Relaxed structures: RbGaBr6

In RbGaBr6, every Ga atom was replaced by Al or In. Each began in the structure of RbGaBr6, and the atoms and the lattice relaxed within its symmetry.

RbGaBr6 (P1), relaxed in LDA (CP2K):
8
Lattice="5.8111 1.5531 1.2034 2.5419 6.9993 0.3217 4.204 0.8367 8.2609" pbc="T T T"
Br 3.13 4.184 1.458
Br 5.367 7.185 2.378
Ga 2.779 1.528 3.954
Br 4.972 2.133 4.422
Br 7.257 4.986 4.641
Br 7.7 2.005 7.01
Br 8.904 5.687 7.943
Rb 4.313 1.323 8.133

RbAlBr6 (P1), relaxed in PBEsol (our DFT code):
8
Lattice="5.9848 1.7166 1.2579 2.6329 7.5318 0.537 4.309 1.159 8.426" pbc="T T T"
Br 3.293 4.515 1.618
Br 5.516 7.932 2.717
Al 2.857 1.766 4.035
Br 5.024 2.361 4.536
Br 7.552 5.389 4.787
Br 7.899 2.482 7.142
Rb 4.397 1.617 8.266
Br 9.167 6.421 8.346

RbAlBr6 (P1), relaxed in mBEEF (VASP):
8
Lattice="6.0574 1.8307 1.2956 2.6897 7.8828 0.6374 4.3686 1.3307 8.5141" pbc="T T T"
Br 3.41 4.781 1.629
Br 5.562 8.348 2.939
Al 2.854 1.885 4.098
Br 5.02 2.455 4.592
Br 7.672 5.62 4.85
Br 7.98 2.769 7.265
Rb 4.514 1.84 8.335
Br 9.351 6.911 8.527

RbAlBr6 (P1), relaxed in HSE06 (our DFT code):
8
Lattice="6.1199 1.9526 1.2681 2.7247 8.3224 0.7144 4.3543 1.5131 8.4739" pbc="T T T"
Br 3.46 5.02 1.631
Br 5.635 8.898 3.018
Al 2.854 2.044 4.076
Br 5.02 2.654 4.585
Br 7.722 5.874 4.758
Br 8.046 3.057 7.236
Rb 4.503 2.07 8.319
Br 9.369 7.447 8.576

RbAlBr6 (P1), relaxed in LDA (CP2K):
8
Lattice="5.7768 1.5746 1.2412 2.5326 7.068 0.3571 4.2187 0.8707 8.2981" pbc="T T T"
Br 3.157 4.234 1.509
Br 5.332 7.304 2.462
Al 2.761 1.565 3.97
Br 4.932 2.131 4.429
Br 7.238 5.034 4.731
Br 7.647 2.101 7.047
Br 8.952 5.766 8.041
Rb 4.325 1.31 8.138

RbInBr6 (P1), relaxed in PBEsol (our DFT code):
8
Lattice="6.0222 1.6553 1.3102 2.6442 7.4437 0.3353 4.4258 0.8704 8.7016" pbc="T T T"
Br 3.284 4.414 1.577
Br 5.593 7.685 2.44
In 2.87 1.684 4.162
Br 5.256 2.341 4.614
Br 7.557 5.443 4.855
Br 7.977 2.177 7.491
Br 9.28 5.842 8.507
Rb 4.539 1.216 8.555

RbInBr6 (P1), relaxed in mBEEF (VASP):
8
Lattice="6.1258 1.7522 1.3921 2.6882 7.7835 0.4807 4.5337 1.0581 8.9277" pbc="T T T"
Br 3.402 4.673 1.693
Br 5.657 8.121 2.719
In 2.913 1.817 4.267
Br 5.307 2.404 4.756
Br 7.725 5.689 5.089
Br 8.107 2.451 7.705
Rb 4.664 1.417 8.716
Br 9.509 6.334 8.91

RbInBr6 (P1), relaxed in HSE06 (our DFT code):
8
Lattice="6.1969 1.8884 1.3227 2.744 8.221 0.5659 4.4721 1.271 8.8099" pbc="T T T"
Br 3.458 4.924 1.647
Br 5.7 8.647 2.803
In 2.884 1.983 4.209
Br 5.281 2.589 4.686
Br 7.765 5.95 4.892
Br 8.16 2.847 7.631
Rb 4.651 1.693 8.659
Br 9.523 6.898 8.847

RbInBr6 (P1), relaxed in LDA (CP2K):
8
Lattice="5.8141 1.5063 1.2858 2.5371 6.9938 0.1284 4.3327 0.5503 8.5708" pbc="T T T"
Br 3.174 4.131 1.471
Br 5.411 7.1 2.155
In 2.746 1.505 4.112
Br 5.157 2.125 4.489
Br 7.262 5.138 4.802
Br 7.694 1.701 7.342
Br 9.089 5.128 8.197
Rb 4.43 0.815 8.397
